Relaxed structures: CaNi4O8

In CaNi4O8, one Ni atom in 8 (site 2 of 2) was replaced by Si or Sb. All runs used one cell of 26 atoms, in which the atoms and the lattice relaxed.

CaNi4O8 (R-3m), spin-polarized, relaxed in BEEF-vdW (VASP):
{"group": "R-3m", "cell": {"a": 5.779, "c": 16.727}, "sites": [["Ca", "3a", 0, 0, 0], ["Ni", "3b", 0, 0, 0.5], ["Ni", "9d", 0, 0.5, 0.5], ["O", "6c", 0, 0, 0.2246], ["O", "18h", 0.0159, 0.508, 0.7736]]}

CaNi4O8 (R-3m), spin-polarized, relaxed in HSE06 (our DFT code):
{"group": "R-3m", "cell": {"a": 5.639, "c": 16.788}, "sites": [["Ca", "3a", 0, 0, 0], ["Ni", "3b", 0, 0, 0.5], ["Ni", "9d", 0, 0.5, 0.5], ["O", "6c", 0, 0, 0.2224], ["O", "18h", 0.0238, 0.5119, 0.7747]]}

Si substituting for Ni (site 2 of 2) in CaNi4O8 (R-3m), 1 in 8, spin-polarized, relaxed in PBEsol (our DFT code):
{"group": "C2/m", "cell": {"a": 9.703, "b": 5.626, "c": 11.509, "beta": 105.93}, "sites": [["Ca", "4i", 0.2482, 0, 0.2498], ["Ni", "2a", 0, 0, 0], ["Ni", "2b", 0, 0.5, 0], ["Ni", "2c", 0, 0, 0.5], ["Ni", "4e", 0.25, 0.25, 0], ["Ni", "4f", 0.25, 0.25, 0.5], ["O", "4i", 0.1297, 0.5, 0.4137], ["O", "4i", 0.1386, 0, 0.9138], ["O", "4i", 0.144, 0.5, 0.9115], ["O", "4i", 0.1457, 0, 0.4129], ["O", "8j", 0.1095, 0.2706, 0.588], ["O", "8j", 0.1158, 0.2388, 0.0893], ["Si", "2d", 0, 0.5, 0.5]]}

Si substituting for Ni (site 2 of 2) in CaNi4O8 (R-3m), 1 in 8, spin-polarized, relaxed in BEEF-vdW (VASP):
{"group": "C2/m", "cell": {"a": 9.897, "b": 5.749, "c": 11.677, "beta": 106.1}, "sites": [["Ca", "4i", 0.2488, 0, 0.2499], ["Ni", "2a", 0, 0, 0], ["Ni", "2b", 0, 0.5, 0], ["Ni", "2c", 0, 0, 0.5], ["Ni", "4e", 0.25, 0.25, 0], ["Ni", "4f", 0.25, 0.25, 0.5], ["O", "4i", 0.1282, 0.5, 0.4135], ["O", "4i", 0.1383, 0, 0.9129], ["O", "4i", 0.1444, 0.5, 0.9108], ["O", "4i", 0.146, 0, 0.4125], ["O", "8j", 0.1088, 0.2744, 0.5876], ["O", "8j", 0.1167, 0.2374, 0.0902], ["Si", "2d", 0, 0.5, 0.5]]}

Si substituting for Ni (site 2 of 2) in CaNi4O8 (R-3m), 1 in 8, spin-polarized, relaxed in r2SCAN (our DFT code):
{"group": "C2/m", "cell": {"a": 9.712, "b": 5.644, "c": 11.628, "beta": 106.11}, "sites": [["Ca", "4i", 0.2491, 0, 0.25], ["Ni", "2a", 0, 0, 0], ["Ni", "2b", 0, 0.5, 0], ["Ni", "2c", 0, 0, 0.5], ["Ni", "4e", 0.25, 0.25, 0], ["Ni", "4f", 0.25, 0.25, 0.5], ["O", "4i", 0.1312, 0.5, 0.4145], ["O", "4i", 0.1385, 0, 0.9145], ["O", "4i", 0.1469, 0.5, 0.9112], ["O", "4i", 0.148, 0, 0.4126], ["O", "8j", 0.1114, 0.2744, 0.5866], ["O", "8j", 0.1174, 0.2352, 0.0889], ["Si", "2d", 0, 0.5, 0.5]]}

Si substituting for Ni (site 2 of 2) in CaNi4O8 (R-3m), 1 in 8, spin-polarized, relaxed in HSE06 (our DFT code):
{"group": "C2/m", "cell": {"a": 9.679, "b": 5.636, "c": 11.676, "beta": 106.06}, "sites": [["Ca", "4i", 0.2494, 0, 0.2501], ["Ni", "2a", 0, 0, 0], ["Ni", "2b", 0, 0.5, 0], ["Ni", "2c", 0, 0, 0.5], ["Ni", "4e", 0.25, 0.25, 0], ["Ni", "4f", 0.25, 0.25, 0.5], ["O", "4i", 0.1347, 0.5, 0.416], ["O", "4i", 0.1391, 0, 0.9163], ["O", "4i", 0.1491, 0.5, 0.9119], ["O", "4i", 0.1497, 0, 0.4127], ["O", "8j", 0.1131, 0.2766, 0.5857], ["O", "8j", 0.1183, 0.2321, 0.0883], ["Si", "2d", 0, 0.5, 0.5]]}

Sb substituting for Ni (site 2 of 2) in CaNi4O8 (R-3m), 1 in 8, spin-polarized, relaxed in PBEsol (our DFT code):
26
Lattice="2.8619 4.9833 -0.1131 2.892 -5.0009 0.1055 0.024 -3.0815 -10.9536" pbc="T T T"
O 1.416 -3.913 -9.251
O 2.8 -1.533 -9.274
O 4.363 -3.903 -9.241
O 2.896 -6.55 -9.035
Sb 2.871 0.18 -8.258
Ni 1.44 -2.312 -8.201
Ni 4.317 -2.32 -8.205
Ni 2.886 -4.812 -8.148
O 2.877 -3.074 -7.261
O 1.464 -0.71 -7.151
O 4.271 -0.738 -7.169
O 2.943 1.893 -7.241
Ca 2.861 -1.679 -5.407
O 4.232 -2.419 -3.652
O 2.866 -0.043 -3.696
O 2.88 -4.953 -3.561
O 1.497 -2.421 -3.638
Ni 2.859 1.721 -2.781
Ni 2.874 -3.271 -2.671
Ni 1.428 -0.771 -2.724
Ni 4.305 -0.78 -2.728
O 2.853 3.484 -1.866
O 2.869 -1.589 -1.782
O 1.36 0.879 -1.811
O 4.378 0.86 -1.804
Ca 2.888 -4.864 0.065

Sb substituting for Ni (site 2 of 2) in CaNi4O8 (R-3m), 1 in 8, spin-polarized, relaxed in BEEF-vdW (VASP):
26
Lattice="2.921 5.0798 -0.1118 2.9626 -5.1039 0.1043 0.0276 -3.1493 -11.1097" pbc="T T T"
O 1.438 -3.997 -9.375
O 4.484 -4.004 -9.361
O 2.84 -1.543 -9.418
O 2.968 -6.703 -9.171
Sb 2.936 0.176 -8.374
Ni 2.956 -4.916 -8.266
Ni 1.475 -2.364 -8.318
Ni 4.417 -2.376 -8.322
O 2.945 -3.129 -7.36
O 1.513 -0.731 -7.261
O 4.35 -0.749 -7.282
O 3.032 1.895 -7.33
Ca 2.929 -1.71 -5.486
O 2.931 -0.056 -3.758
O 1.544 -2.466 -3.704
O 4.326 -2.471 -3.716
O 2.95 -5.058 -3.628
Ni 1.461 -0.789 -2.763
Ni 4.403 -0.801 -2.767
Ni 2.922 1.751 -2.819
Ni 2.943 -3.341 -2.711
O 2.913 3.557 -1.88
O 2.935 -1.624 -1.794
O 1.378 0.887 -1.822
O 4.48 0.868 -1.818
Ca 2.956 -4.972 0.064

Sb substituting for Ni (site 2 of 2) in CaNi4O8 (R-3m), 1 in 8, spin-polarized, relaxed in r2SCAN (our DFT code):
26
Lattice="2.8562 4.9782 -0.1043 2.9093 -5.009 0.0959 0.0325 -3.1052 -11.0689" pbc="T T T"
O 2.746 -1.522 -9.382
O 1.422 -3.907 -9.329
O 4.4 -3.936 -9.316
O 2.92 -6.611 -9.138
Ni 1.45 -2.333 -8.288
Ni 4.332 -2.348 -8.292
Sb 2.878 0.156 -8.34
Ni 2.904 -4.837 -8.24
O 2.889 -3.063 -7.342
O 4.265 -0.76 -7.267
O 3.009 1.835 -7.297
O 1.478 -0.758 -7.246
Ca 2.877 -1.69 -5.478
O 1.531 -2.415 -3.682
O 4.233 -2.425 -3.693
O 2.874 -0.079 -3.735
O 2.898 -4.967 -3.605
Ni 1.433 -0.78 -2.753
Ni 4.316 -0.795 -2.757
Ni 2.861 1.709 -2.805
Ni 2.888 -3.285 -2.705
O 2.849 3.497 -1.876
O 2.878 -1.602 -1.805
O 4.4 0.834 -1.822
O 1.336 0.855 -1.825
Ca 2.899 -4.879 0.067

Sb substituting for Ni (site 2 of 2) in CaNi4O8 (R-3m), 1 in 8, spin-polarized, relaxed in HSE06 (our DFT code):
26
Lattice="2.8468 4.9643 -0.1045 2.9058 -4.9985 0.0941 0.0381 -3.1007 -11.1299" pbc="T T T"
O 1.413 -3.89 -9.368
O 4.402 -3.927 -9.35
O 2.73 -1.517 -9.421
O 2.925 -6.621 -9.185
Sb 2.874 0.152 -8.386
Ni 2.903 -4.829 -8.287
Ni 1.451 -2.33 -8.334
Ni 4.327 -2.347 -8.339
O 2.882 -3.038 -7.389
O 3.018 1.821 -7.35
O 1.488 -0.77 -7.299
O 4.252 -0.768 -7.328
Ca 2.872 -1.685 -5.513
O 1.549 -2.4 -3.695
O 4.207 -2.41 -3.707
O 2.869 -0.103 -3.747
O 2.896 -4.958 -3.609
Ni 1.432 -0.78 -2.769
Ni 4.308 -0.797 -2.774
Ni 2.855 1.702 -2.821
Ni 2.884 -3.279 -2.722
O 2.84 3.507 -1.895
O 2.873 -1.6 -1.834
O 1.314 0.84 -1.842
O 4.409 0.816 -1.841
Ca 2.897 -4.873 0.07
